Relaxed structures: SnGeSSe

A uniaxial stress strained SnGeSSe along [001]. Positive strain is tensile. Indices refer to the conventional cell of the ordered crystal (Pmc21). The atoms and the rest of the lattice relaxed, so that the only stress is the imposed one.

SnGeSSe (Pmc21), relaxed in rev-vdW-DF2 (VASP):
{"group": "Pmc2_1", "cell": {"a": 3.953, "b": 4.33, "c": 11.194}, "sites": [["Ge", "2a", 0, 0.1523, 0.6314], ["S", "2a", 0, 0.2215, 0.8442], ["Se", "2b", 0.5, 0.2463, 0.137], ["Sn", "2b", 0.5, 0.3705, 0.3874]]}

SnGeSSe (Pmc21), +0.5% uniaxial strain along [001], relaxed in rev-vdW-DF2 (VASP):
{"group": "Pmc2_1", "cell": {"a": 3.954, "b": 4.322, "c": 11.249}, "sites": [["Ge", "2a", 0, 0.1524, 0.632], ["S", "2a", 0, 0.2208, 0.8439], ["Se", "2b", 0.5, 0.2474, 0.1374], ["Sn", "2b", 0.5, 0.3701, 0.3868]]}

SnGeSSe (Pmc21), +1% uniaxial strain along [001], relaxed in rev-vdW-DF2 (VASP):
{"group": "Pmc2_1", "cell": {"a": 3.954, "b": 4.314, "c": 11.305}, "sites": [["Ge", "2a", 0, 0.1525, 0.6325], ["S", "2a", 0, 0.2203, 0.8437], ["Se", "2b", 0.5, 0.2485, 0.1377], ["Sn", "2b", 0.5, 0.3695, 0.3861]]}

SnGeSSe (Pmc21), +1.5% uniaxial strain along [001], relaxed in rev-vdW-DF2 (VASP):
{"group": "Pmc2_1", "cell": {"a": 3.955, "b": 4.306, "c": 11.361}, "sites": [["Ge", "2a", 0, 0.1525, 0.6331], ["S", "2a", 0, 0.2196, 0.8434], ["Se", "2b", 0.5, 0.2497, 0.1381], ["Sn", "2b", 0.5, 0.369, 0.3854]]}

SnGeSSe (Pmc21), +1.5% uniaxial strain along [001], other dimensions held, relaxed in rev-vdW-DF2 (VASP):
{"group": "Pmc2_1", "cell": {"a": 3.953, "b": 4.331, "c": 11.361}, "sites": [["Ge", "2a", 0, 0.1513, 0.633], ["S", "2a", 0, 0.2203, 0.8434], ["Se", "2b", 0.5, 0.2485, 0.1383], ["Sn", "2b", 0.5, 0.371, 0.3853]]}
